Relaxed structures: WMoCSi

Biaxial strain was applied to WMoCSi in the (0001) plane. Positive strain is tensile. The atoms and the rest of the lattice relaxed, so that the only stress is the imposed one.

WMoCSi (P3m1), -2% biaxial strain in the (0001) plane, relaxed in PBEsol (GPAW):
{"group": "P3m1", "cell": {"a": 2.902, "c": 6.606}, "sites": [["C", "1a", 0, 0, 0.7496], ["Mo", "1b", "1/3", "2/3", 0.5369], ["Si", "1a", 0, 0, 0.2532], ["W", "1b", "1/3", "2/3", 0.9603]]}

WMoCSi (P3m1), -1% biaxial strain in the (0001) plane, relaxed in PBEsol (GPAW):
{"group": "P3m1", "cell": {"a": 2.932, "c": 6.554}, "sites": [["C", "1a", 0, 0, 0.7497], ["Mo", "1b", "1/3", "2/3", 0.5359], ["Si", "1a", 0, 0, 0.2533], ["W", "1b", "1/3", "2/3", 0.9612]]}

WMoCSi (P3m1), +1% biaxial strain in the (0001) plane, relaxed in PBEsol (GPAW):
{"group": "P3m1", "cell": {"a": 2.991, "c": 6.466}, "sites": [["C", "1a", 0, 0, 0.7501], ["Mo", "1b", "1/3", "2/3", 0.5344], ["Si", "1a", 0, 0, 0.2532], ["W", "1b", "1/3", "2/3", 0.9624]]}

WMoCSi (P3m1), +2% biaxial strain in the (0001) plane, relaxed in PBEsol (GPAW):
{"group": "P3m1", "cell": {"a": 3.021, "c": 6.422}, "sites": [["C", "1a", 0, 0, 0.7502], ["Mo", "1b", "1/3", "2/3", 0.5337], ["Si", "1a", 0, 0, 0.2531], ["W", "1b", "1/3", "2/3", 0.963]]}

WMoCSi (P3m1), +2% biaxial strain in the (0001) plane, other dimensions held, relaxed in PBEsol (GPAW):
{"group": "P3m1", "cell": {"a": 3.021, "c": 6.511}, "sites": [["C", "1a", 0, 0, 0.7504], ["Mo", "1b", "1/3", "2/3", 0.5348], ["Si", "1a", 0, 0, 0.2531], ["W", "1b", "1/3", "2/3", 0.9617]]}
